Relaxed structures: Sn3Pt2S10

One point defect at a time was put into Sn3Pt2S10: Sn-on-Pt antisite; Sn interstitial. The perfect cell has 45 atoms. Its lattice was held, and the atoms relaxed.

A neutral Sn-on-Pt antisite in Sn3Pt2S10 (P-3m1), 45-atom cell, relaxed in r2SCAN+D3(BJ) (VASP):
{"group": "P31m", "cell": {"a": 6.255, "c": 27.997}, "sites": [["Pt", "1a", 0, 0, 0.0944], ["Pt", "2b", "1/3", "2/3", 0.0935], ["Pt", "2b", "1/3", "2/3", 0.9112], ["S", "3c", 0, 0.3308, 0.7617], ["S", "3c", 0, 0.3332, 0.551], ["S", "3c", 0, 0.3336, 0.3406], ["S", "3c", 0, 0.335, 0.1363], ["S", "3c", 0, 0.3529, 0.957], ["S", "3c", 0, 0.6451, 0.865], ["S", "3c", 0, 0.6649, 0.6562], ["S", "3c", 0, 0.6666, 0.4456], ["S", "3c", 0, 0.667, 0.2352], ["S", "3c", 0, 0.6691, 0.0514], ["Sn", "1a", 0, 0, 0.288], ["Sn", "1a", 0, 0, 0.4982], ["Sn", "1a", 0, 0, 0.7082], ["Sn", "1a", 0, 0, 0.9107], ["Sn", "2b", "1/3", "2/3", 0.2879], ["Sn", "2b", "1/3", "2/3", 0.4983], ["Sn", "2b", "1/3", "2/3", 0.7093]]}

A neutral Sn-on-Pt antisite in Sn3Pt2S10 (P-3m1), 45-atom cell, relaxed in rev-vdW-DF2 (VASP):
{"group": "P31m", "cell": {"a": 6.307, "c": 27.432}, "sites": [["Pt", "1a", 0, 0, 0.0932], ["Pt", "2b", "1/3", "2/3", 0.0921], ["Pt", "2b", "1/3", "2/3", 0.9133], ["S", "3c", 0, 0.3292, 0.7653], ["S", "3c", 0, 0.333, 0.5527], ["S", "3c", 0, 0.3338, 0.3403], ["S", "3c", 0, 0.3353, 0.1359], ["S", "3c", 0, 0.3529, 0.96], ["S", "3c", 0, 0.6433, 0.8657], ["S", "3c", 0, 0.6635, 0.6562], ["S", "3c", 0, 0.6664, 0.4437], ["S", "3c", 0, 0.6673, 0.2311], ["S", "3c", 0, 0.6697, 0.0493], ["Sn", "1a", 0, 0, 0.2859], ["Sn", "1a", 0, 0, 0.4981], ["Sn", "1a", 0, 0, 0.7094], ["Sn", "1a", 0, 0, 0.9121], ["Sn", "2b", "1/3", "2/3", 0.2856], ["Sn", "2b", "1/3", "2/3", 0.4982], ["Sn", "2b", "1/3", "2/3", 0.7113]]}

A neutral Sn interstitial in Sn3Pt2S10 (P-3m1), 45-atom cell, spin-polarized, relaxed in r2SCAN+D3(BJ) (VASP) (doubtful: the cells may differ in a second way, such as a distortion that only some of them made, so their differences needn't come from the stated change):
{"group": "P31m", "cell": {"a": 6.255, "c": 27.997}, "sites": [["Pt", "3c", 0, 0.3333, 0.913], ["Pt", "3c", 0, 0.3333, 0.0806], ["S", "1a", 0, 0, 0.0386], ["S", "1a", 0, 0, 0.2193], ["S", "1a", 0, 0, 0.6705], ["S", "1a", 0, 0, 0.8705], ["S", "2b", "1/3", "2/3", 0.0385], ["S", "2b", "1/3", "2/3", 0.2198], ["S", "2b", "1/3", "2/3", 0.6706], ["S", "2b", "1/3", "2/3", 0.8706], ["S", "3c", 0, 0.3338, 0.5697], ["S", "3c", 0, 0.6638, 0.3268], ["S", "3c", 0, 0.6666, 0.1231], ["S", "3c", 0, 0.6667, 0.955], ["S", "3c", 0, 0.6667, 0.7758], ["S", "3c", 0, 0.6693, 0.4609], ["Sn", "1a", 0, 0, 0.3956], ["Sn", "1a", 0, 0, 0.5194], ["Sn", "2b", "1/3", "2/3", 0.517], ["Sn", "3c", 0, 0.3312, 0.2714], ["Sn", "3c", 0, 0.3334, 0.7232]]}

A neutral Sn interstitial in Sn3Pt2S10 (P-3m1), 45-atom cell, spin-polarized, relaxed in rev-vdW-DF2 (VASP) (doubtful: the cells may differ in a second way, such as a distortion that only some of them made, so their differences needn't come from the stated change):
{"group": "P31m", "cell": {"a": 6.307, "c": 27.432}, "sites": [["Pt", "3c", 0, 0.3333, 0.9135], ["Pt", "3c", 0, 0.3334, 0.0793], ["S", "1a", 0, 0, 0.0364], ["S", "1a", 0, 0, 0.2141], ["S", "1a", 0, 0, 0.6714], ["S", "1a", 0, 0, 0.8702], ["S", "2b", "1/3", "2/3", 0.0363], ["S", "2b", "1/3", "2/3", 0.2148], ["S", "2b", "1/3", "2/3", 0.6715], ["S", "2b", "1/3", "2/3", 0.8702], ["S", "3c", 0, 0.3341, 0.5729], ["S", "3c", 0, 0.6628, 0.3254], ["S", "3c", 0, 0.6665, 0.1226], ["S", "3c", 0, 0.6667, 0.9564], ["S", "3c", 0, 0.6667, 0.7804], ["S", "3c", 0, 0.6674, 0.4603], ["Sn", "1a", 0, 0, 0.3946], ["Sn", "1a", 0, 0, 0.5209], ["Sn", "2b", "1/3", "2/3", 0.5185], ["Sn", "3c", 0, 0.3305, 0.2682], ["Sn", "3c", 0, 0.3334, 0.7259]]}
